Relaxed structures: Ga6P5As

Films of Ga6P5As with (10-10) faces were cut to different thicknesses. Each has the bulk's composition, and bare surfaces. Indices refer to the conventional cell of the ordered crystal (P31m). On the hexagonal axes of the simpler crystal in which P and As aren't told apart, (10-10) is of the type {11-20}. The in-plane lattice was held at the bulk's, and all atoms relaxed.

Ga6P5As (P31m), relaxed in PBEsol:
{"group": "P31m", "cell": {"a": 6.682, "c": 6.359}, "sites": [["As", "1a", 0, 0, 0.8733], ["Ga", "1a", 0, 0, 0.489], ["Ga", "2b", "1/3", "2/3", 0.5017], ["Ga", "3c", 0, 0.3424, 0.0026], ["P", "2b", "1/3", "2/3", 0.8739], ["P", "3c", 0, 0.336, 0.3742]]}

The (10-10) surface of Ga6P5As (P31m), 5.8 Å film, relaxed in HSE06:
12
Lattice="6.7164 0 0 0 6.3873 0 0 0 16.9632" pbc="T T F"
P 2.352 2.357 6.369
P 6.579 5.546 6.363
Ga 1.878 0.157 6.85
Ga 0.336 3.353 6.899
P 5.614 2.305 8.482
Ga 3.295 2.989 8.482
As 3.374 5.485 8.482
Ga 5.725 6.278 8.482
Ga 1.878 0.157 10.113
Ga 0.336 3.353 10.065
P 2.352 2.357 10.594
P 6.579 5.546 10.6

The (10-10) surface of Ga6P5As (P31m), 5.8 Å film, relaxed in PBEsol:
12
Lattice="6.6815 0 0 0 6.3588 0 0 0 16.9632" pbc="T T F"
P 2.345 2.349 6.365
P 6.536 5.523 6.36
Ga 1.864 0.159 6.87
Ga 0.338 3.342 6.92
P 5.576 2.288 8.482
Ga 3.263 2.968 8.482
As 3.368 5.452 8.482
Ga 5.715 6.249 8.482
Ga 0.338 3.342 10.044
Ga 1.864 0.159 10.094
P 2.345 2.349 10.598
P 6.536 5.523 10.603

The (10-10) surface of Ga6P5As (P31m), 5.8 Å film, relaxed in r2SCAN:
12
Lattice="6.6968 0 0 0 6.3767 0 0 0 16.9632" pbc="T T F"
P 2.341 2.351 6.375
P 6.564 5.535 6.37
Ga 1.876 0.157 6.855
Ga 0.331 3.347 6.904
P 5.593 2.3 8.482
Ga 3.284 2.99 8.482
As 3.368 5.475 8.482
Ga 5.711 6.272 8.482
Ga 1.876 0.157 10.108
Ga 0.331 3.347 10.059
P 2.341 2.351 10.588
P 6.564 5.535 10.594

The (10-10) surface of Ga6P5As (P31m), 11.6 Å film, relaxed in HSE06:
24
Lattice="6.7164 0 0 0 6.3873 0 0 0 22.7497" pbc="T T F"
P 6.607 5.578 6.343
P 2.319 2.394 6.374
Ga 1.869 0.207 6.907
Ga 0.339 3.41 6.972
Ga 3.334 3.063 8.402
Ga 5.686 6.347 8.381
P 5.604 2.345 8.473
As 3.378 5.529 8.465
P 2.236 2.346 10.402
Ga 6.714 3.156 10.433
P 6.713 5.541 10.376
Ga 2.216 6.354 10.48
P 5.594 2.346 12.348
Ga 3.356 3.156 12.317
Ga 5.575 6.354 12.27
P 3.355 5.541 12.374
P 2.246 2.345 14.277
Ga 6.692 3.063 14.347
As 0.019 5.529 14.285
Ga 2.327 6.347 14.369
Ga 5.227 0.207 15.842
Ga 3.697 3.41 15.777
P 5.677 2.394 16.375
P 3.248 5.578 16.406

The (10-10) surface of Ga6P5As (P31m), 11.6 Å film, relaxed in PBEsol:
24
Lattice="6.6815 0 0 0 6.3588 0 0 0 22.7497" pbc="T T F"
P 2.312 2.387 6.392
P 6.564 5.555 6.356
Ga 1.851 0.211 6.943
Ga 0.343 3.402 7.01
Ga 3.311 3.046 8.422
Ga 5.666 6.32 8.397
P 5.57 2.331 8.488
As 3.366 5.501 8.481
P 2.221 2.332 10.409
Ga 6.678 3.141 10.435
P 0 5.513 10.379
Ga 2.207 6.324 10.486
P 5.562 2.332 12.341
Ga 3.337 3.141 12.314
Ga 5.548 6.324 12.264
P 3.341 5.513 12.371
P 2.229 2.331 14.262
Ga 6.651 3.046 14.328
As 0.026 5.501 14.269
Ga 2.326 6.32 14.353
Ga 3.684 3.402 15.74
Ga 5.192 0.211 15.806
P 5.653 2.387 16.358
P 3.223 5.555 16.393

The (10-10) surface of Ga6P5As (P31m), 11.6 Å film, relaxed in r2SCAN:
24
Lattice="6.6968 0 0 0 6.3767 0 0 0 22.7497" pbc="T T F"
P 2.31 2.387 6.392
P 6.59 5.566 6.361
Ga 1.866 0.205 6.92
Ga 0.335 3.402 6.983
Ga 3.323 3.062 8.414
Ga 5.67 6.339 8.392
P 5.585 2.34 8.478
As 3.37 5.52 8.471
P 2.228 2.342 10.407
Ga 6.694 3.152 10.433
P 6.695 5.532 10.38
Ga 2.211 6.345 10.481
P 5.576 2.342 12.343
Ga 3.345 3.152 12.316
Ga 5.56 6.345 12.268
P 3.347 5.532 12.37
P 2.237 2.34 14.271
Ga 6.672 3.062 14.336
As 0.022 5.52 14.278
Ga 2.322 6.339 14.358
Ga 5.214 0.205 15.83
Ga 3.683 3.402 15.766
P 5.658 2.387 16.358
P 3.241 5.566 16.389

The (10-10) surface of Ga6P5As (P31m), 17.4 Å film, relaxed in HSE06:
36
Lattice="6.7164 0 0 0 6.3873 0 0 0 28.5362" pbc="T T F"
P 6.603 5.593 6.329
P 2.318 2.41 6.364
Ga 1.867 0.222 6.887
Ga 0.338 3.426 6.958
Ga 3.331 3.076 8.395
As 3.377 5.543 8.441
Ga 5.686 6.361 8.369
P 5.603 2.359 8.459
P 2.238 2.363 10.399
Ga 0.001 3.172 10.414
P 6.71 5.558 10.366
Ga 2.212 6.371 10.449
P 5.587 2.358 12.324
Ga 3.357 3.172 12.326
P 3.363 5.552 12.332
Ga 5.574 6.37 12.267
P 2.259 2.361 14.268
Ga 0.007 3.098 14.268
As 0.001 5.551 14.268
Ga 2.298 6.375 14.268
P 5.587 2.358 16.212
Ga 3.357 3.172 16.21
P 3.363 5.552 16.204
Ga 5.574 6.37 16.269
P 2.238 2.363 18.137
Ga 0.001 3.172 18.122
Ga 2.212 6.371 18.087
P 6.71 5.558 18.17
P 5.603 2.359 20.077
Ga 3.331 3.076 20.141
As 3.377 5.543 20.095
Ga 5.686 6.361 20.167
Ga 1.867 0.222 21.649
Ga 0.338 3.426 21.578
P 2.318 2.41 22.172
P 6.603 5.593 22.207

The (10-10) surface of Ga6P5As (P31m), 17.4 Å film, relaxed in PBEsol:
36
Lattice="6.6815 0 0 0 6.3588 0 0 0 28.5362" pbc="T T F"
P 2.312 2.403 6.397
P 6.56 5.57 6.357
Ga 1.848 0.225 6.938
Ga 0.341 3.417 7.011
Ga 3.307 3.059 8.43
Ga 5.666 6.334 8.4
P 5.569 2.346 8.491
As 3.365 5.515 8.471
P 2.225 2.35 10.422
Ga 0 3.158 10.433
P 6.677 5.53 10.386
Ga 2.202 6.342 10.469
P 5.557 2.346 12.335
Ga 3.339 3.159 12.336
P 3.347 5.525 12.343
Ga 5.545 6.342 12.275
P 2.248 2.35 14.268
Ga 0.008 3.083 14.268
As 0.002 5.525 14.268
Ga 2.288 6.347 14.268
P 5.557 2.346 16.201
Ga 3.339 3.159 16.2
P 3.347 5.525 16.193
Ga 5.545 6.342 16.261
P 2.225 2.35 18.114
Ga 0 3.158 18.103
Ga 2.202 6.342 18.067
P 6.677 5.53 18.151
P 5.569 2.346 20.045
Ga 3.307 3.059 20.106
As 3.365 5.515 20.065
Ga 5.666 6.334 20.136
Ga 0.341 3.417 21.525
Ga 1.848 0.225 21.598
P 2.312 2.403 22.14
P 6.56 5.57 22.179

The (10-10) surface of Ga6P5As (P31m), 17.4 Å film, relaxed in r2SCAN:
36
Lattice="6.6968 0 0 0 6.3767 0 0 0 28.5362" pbc="T T F"
P 2.309 2.402 6.389
P 6.586 5.58 6.355
Ga 1.863 0.219 6.908
Ga 0.334 3.417 6.978
Ga 3.32 3.075 8.414
Ga 5.67 6.353 8.388
P 5.584 2.354 8.474
As 3.369 5.533 8.457
P 2.231 2.358 10.411
Ga 0.001 3.169 10.424
P 6.692 5.548 10.379
Ga 2.207 6.362 10.46
P 5.57 2.354 12.33
Ga 3.347 3.168 12.332
P 3.354 5.542 12.338
Ga 5.558 6.361 12.273
P 2.252 2.357 14.268
Ga 0.007 3.096 14.268
As 0.002 5.541 14.268
Ga 2.292 6.366 14.268
P 5.57 2.354 16.206
Ga 3.347 3.168 16.204
P 3.354 5.542 16.198
Ga 5.558 6.361 16.263
P 2.231 2.358 18.125
Ga 0.001 3.169 18.112
Ga 2.207 6.362 18.076
P 6.692 5.548 18.157
P 5.584 2.354 20.062
Ga 3.32 3.075 20.122
As 3.369 5.533 20.079
Ga 5.67 6.353 20.148
Ga 1.863 0.219 21.628
Ga 0.334 3.417 21.558
P 2.309 2.402 22.147
P 6.586 5.58 22.182
